Computed properties of YNi2Ga2C (P4/mmm)

YNi2Ga2C was derived from YMn2Ga2C (P4/mmm) by replacing Mn by Ni.

r2SCAN: meta-GGA DFT (our DFT code), gave the structure
HSE06: hybrid DFT (our DFT code), relaxed for itself
PBEsol: plane-wave DFT (our DFT code), relaxed for itself
MACE-MPA-0: machine-learned potential, relaxed for itself

Computing times, on virtual CPUs of a shared AMD EPYC server
Method | k-points | One run
r2SCAN (our DFT code) | 11×11×8 | 50 s on 1 CPU
PBEsol (our DFT code) | 11×11×8 | 34 s on 1 CPU
r2SCAN+rVV10 (our DFT code) | 11×11×8 | 1.7 min on 2 CPUs
SCAN+rVV10 (VASP) | 11×11×8 | not given
HSE06 (our DFT code) | 9×9×7 | 43 s on 6 CPUs
HISS (our DFT code) | 9×9×7 | 45 s on 6 CPUs
MACE-MPA-0 | n/a | under 1 s on 1 CPU
PBEsol+DMFT (w2dynamics) | 12×12×10 | not given
One run is the wall time to compute the 6-atom cell from scratch, at fixed geometry with those k-points, plus any analysis of its bands, orbitals and charges, which differs between methods. DMFT's k-points and times are for primitive cells, which can have fewer atoms, and one run covers its bands and all the iterations of its loop.

The properties listed below are for a state with no moment on Ni. The formation energy's elemental references include diamond-cubic C. HSE06 tends to make a metal's bands too wide and its moments too large, so a GGA is often nearer to measurement. The density of states is a broadened average over interpolated bands, and can be 20% or more from the value at the Fermi level itself.

The crystal is tetragonal (P4/mmm). Its primitive cell in extended XYZ format, in Å:
6
Lattice="3.9503 0 0 0 0 -3.9503 0 5.2634 0" pbc="T T T"
C 0 2.632 0
Ni 0 2.632 -1.975
Ni 1.975 2.632 0
Ga 1.975 1.212 -1.975
Ga 1.975 4.052 -1.975
Y 0 0 0

Property | r2SCAN | HSE06 | PBEsol | MACE-MPA-0
Formation energy (eV/atom) | −0.346 | −0.335 | −0.352 | −0.326
Volume per atom (Å³) | 13.69 | 13.68 | 13.43 | 14.03
Bulk modulus (GPa) | n/a | 147 | 154 | 113
Density of states at E_F (states/eV per atom) | 0.40 | 0.31 | 0.44 | n/a
Shear modulus (GPa) | n/a | 80 | 79 | 56
Debye temperature from elasticity (K) | n/a | 460 | 458 | 387
Highest phonon at Γ (cm⁻¹) | 372 | 408 | 414 | 405

It has no band gap in r2SCAN, and the states at the Fermi level are mainly Ni d and Y d. It has none in HSE06 or HISS either. Dynamical mean-field theory (PBEsol+DMFT in w2dynamics; U = 8.5 eV and J = 0.93 eV on Ni d) describes the paramagnet at 600 K. Such results depend on U and J. The paramagnet is a Fermi liquid. It has a mass enhancement of 1.1 and no large unscreened d moment.

At 0 K, r2SCAN finds no imaginary vibration at the zone centre.